Computed properties of Rh7Pt (Fm-3m)

The starting structure is a calculated one from the Alexandria database (agm003264845).

How was it computed?
r2SCAN: meta-GGA DFT (our DFT code), gave the structure
PBEsol: plane-wave DFT (our DFT code), relaxed for itself

Computing times, on virtual CPUs of a shared AMD EPYC server
Method | k-points | One run
r2SCAN (our DFT code) | 9×9×9 | 32 s on 1 CPU
PBEsol (our DFT code) | 9×9×9 | 23 s on 1 CPU
MS2 (VASP) | 9×9×9 | not given
HSE06 (our DFT code) | 7×7×7 | 33 s on 8 CPUs
HSEsol (our DFT code) | 7×7×7 | 28 s on 8 CPUs
One run is the wall time to compute the 8-atom cell from scratch, at fixed geometry with those k-points, plus any analysis of its bands, orbitals and charges, which differs between methods.

The resistivity is only the part that phonons cause in a perfect, ordered crystal, by the Boltzmann equation with harmonic phonons and no thermal expansion. In tests, half of 74 compounds measured 1.1 to 2 times r2SCAN's value, or 1.2 to 2.1 times PBEsol's, in part from their defects. A quarter measured more, carbides often several times as much, and a few about a third less than was computed. Spin-orbit coupling is left out, and can matter with Pt: in tests with Ta, W, Re, Ir and Pt, leaving it out put the resistivity 4 to 36% low.

Where are the atoms?
data_Rh7Pt
_symmetry_space_group_name_H-M 'Fm-3m'
_symmetry_Int_Tables_number 225
_cell_length_a 7.636
_cell_length_b 7.636
_cell_length_c 7.636
_cell_angle_alpha 90
_cell_angle_beta 90
_cell_angle_gamma 90
loop_
_atom_site_label
_atom_site_fract_x
_atom_site_fract_y
_atom_site_fract_z
Rh1 0 0 0
Rh2 0 0.25 0.25
Pt1 0 0 0.5

What is known of its stability?
At 0 K, r2SCAN finds no imaginary vibration in a supercell of 64 atoms.

What does the calculation predict?
Property | r2SCAN | PBEsol
Formation energy (eV/atom) | −0.006 | −0.005
Volume per atom (Å³) | 13.91 | 13.69
Resistivity from phonons at 300 K (mean over directions), in μΩ cm | 6.04 | 5.47
Bulk modulus (GPa) | n/a | 296

It has no band gap in r2SCAN, and the states at the Fermi level are mainly Rh d. It has none in HSE06 or HSEsol either. The tight-binding model GFN1-xTB disagrees on the bulk modulus, giving 182 GPa.